BaMg3C4N8 (R-3m)

This crystal was derived from MgCN2 (R-3m) by replacing 25% of the Mg by Ba in an ordered pattern.

VASP relaxed the cell in HSE06, with PBE PAW potentials (C, N, Mg, Ba_sv_GW), a 520 eV cutoff, Gaussian smearing of 0.02 eV, 25% exact exchange screened at 0.2 1/Å, and energies, forces and stresses corrected to twice the k-points along each axis by r2SCAN's change. That geometry also served for G0W0@r2SCAN (VASP).

Computing times, on virtual CPUs of a shared Intel Xeon server
Method | k-points | One run
HSE06 (VASP) | 3×3×3 | 7.6 min on 8 CPUs
r2SCAN (VASP) | 5×5×5 | 5.8 min on 1 CPU
revTPSS (VASP) | 5×5×5 | 8.8 min on 1 CPU
TM (VASP) | 5×5×5 | 2.8 min on 2 CPUs
N12-SX (VASP) | 3×3×3 | 4.5 min on 8 CPUs
G0W0@r2SCAN (VASP) | 2×2×2 | 9.7 min on 8 CPUs
evGW0@PBEsol (VASP) | 2×2×2 | 7.3 min on 12 CPUs
G0W0+BSE (VASP) | 4×4×4 | 17 min on 16 CPUs
One run is the wall time to compute the 16-atom cell from scratch, at fixed geometry with those k-points, plus any analysis of its bands, orbitals and charges, which differs between methods. Semilocal runs correct the energies, forces and stresses of HSE06 (VASP) and N12-SX (VASP) for a coarse k-mesh, and a single run's time leaves them out. The time of a method with +BSE in its name includes its semilocal bands and screening, but not the run whose gap it borrows.

The G0W0@r2SCAN gap is rough, as its basis and k-mesh aren't fully converged. The formation energy's elemental references include diamond-cubic C. The HSE06 k-mesh is coarse, which can put its gap about 0.05 eV off.

Band gap (eV): HSE06 gives 4.33, G0W0@r2SCAN gives 4.97
Formation energy (eV/atom): HSE06 gives −0.616
Volume per atom (Å³): HSE06 gives 12.99

In HSE06 the gap is indirect. The self-consistent evGW0@PBEsol in the program VASP gives a band gap of 4.82 eV. TM typically makes a semiconductor's gap 1.0 eV too narrow. TM in the program VASP disagrees on the band gap, giving 2.97 eV. WC in the program GPAW disagrees on the band gap, giving 3.02 eV. Excitons were added by the Bethe-Salpeter equation (G0W0+BSE, in VASP), on PBEsol bands moved rigidly to the gap of G0W0@r2SCAN. A supercell's folded zone can make an indirect gap and its exciton count as direct. In tests, such excitons' binding energies lay up to 35% above those of published calculations. The ions are held still. In a polar crystal their screening weakens the real binding, at times severalfold if it is well under 1 eV. The equation's k-mesh and limited bands can put its refractive index 5% off, or 10% near the absorption edge. Too narrow a borrowed gap puts the excitons too low by as much, and an index too high. In G0W0+BSE, the lowest direct exciton's binding energy is 1.01 eV and the mean refractive index at 589 nm is 1.91. The binding energy counts from the smallest direct gap, and that exciton is dark or weak.

At 0 K, PBEsol in the program VASP finds it unstable, with imaginary vibration at the zone centre (down to 29i cm⁻¹).

The crystal is trigonal (R-3m). Its primitive cell in extended XYZ format, in Å:
16
Lattice="-3.5588 2.0547 -4.7364 3.5588 2.0547 -4.7364 0 -4.1094 -4.7364" pbc="T T T"
C -1.779 1.027 -2.368
C 0 0 -7.105
C 0 -2.055 -2.368
C 1.779 1.027 -2.368
N 1.52 0.877 -3.555
N 0 -1.755 -3.555
N 0 0 -8.332
N -1.52 0.877 -3.555
N 1.52 -0.877 -10.654
N 0 0 -5.877
N 0 1.755 -10.654
N -1.52 -0.877 -10.654
Ba 0 0 0
Mg 1.779 -1.027 -4.736
Mg -1.779 -1.027 -4.736
Mg 0 2.055 -4.736